Trigonal Ca2BiSbO6 from first principles

The starting structure is a calculated one from the Alexandria database (agm002174534).

PBEsol: plane-wave DFT (our DFT code), gave the structure
MACE-MPA-0+D3(BJ): machine-learned potential, relaxed for itself
r2SCAN: meta-GGA DFT (our DFT code), relaxed for itself
HISS: hybrid DFT (our DFT code), relaxed for itself

Computing times, on virtual CPUs of a shared AMD EPYC server
Method | k-points | One run
PBEsol (our DFT code) | 5×5×5 | 20 s on 1 CPU
r2SCAN (our DFT code) | 5×5×5 | 16 s on 1 CPU
TASK (VASP) | 5×5×5 | not given
HSE06 (VASP) | 3×3×3 | not given
HISS (our DFT code) | 2×2×2 | 20 s on 1 CPU
MACE-MPA-0+D3(BJ) | n/a | under 1 s on 1 CPU
One run is the wall time to compute the 10-atom cell from scratch, at fixed geometry with those k-points, plus any analysis of its bands, orbitals and charges, which differs between methods. Semilocal runs correct the energies, forces and stresses of HISS (our DFT code) for a coarse k-mesh, and a single run's time leaves them out.

HISS is a doubly range-separated hybrid on PBE, with exact exchange only at middle range.

The crystal is trigonal (R-3). Its primitive cell in POSCAR format:
Ca2BiSbO6
1.0
2.9316 -1.6925 -4.7181
-2.9316 -1.6925 -4.7181
0 3.3851 -4.7181
O Ca Sb Bi
6 2 1 1
Direct
0.1562 0.3867 0.7023
0.8438 0.6133 0.2977
0.3867 0.7023 0.1562
0.6133 0.2977 0.8438
0.7023 0.1562 0.3867
0.2977 0.8438 0.6133
0.7227 0.7227 0.7227
0.2773 0.2773 0.2773
0.5 0.5 0.5
0 0 0

Ca has 6 O at 2.30 to 2.53 Å; Bi has 6 O at 2.35 Å; Sb has 6 O at 2.01 Å.

Property | PBEsol | MACE-MPA-0+D3(BJ) | r2SCAN | HISS
Formation energy (eV/atom) | −2.108 | −2.320 | −2.220 | n/a
Mean static permittivity | 22.7 | n/a | 23.0 | n/a
Bulk modulus (GPa) | 125 | 127 | 131 | 143
Mean electronic permittivity | 4.99 | n/a | 4.51 | n/a
Shear modulus (GPa) | 60 | 57 | 62 | 70

At 0 K, PBEsol finds no imaginary vibration at the zone centre.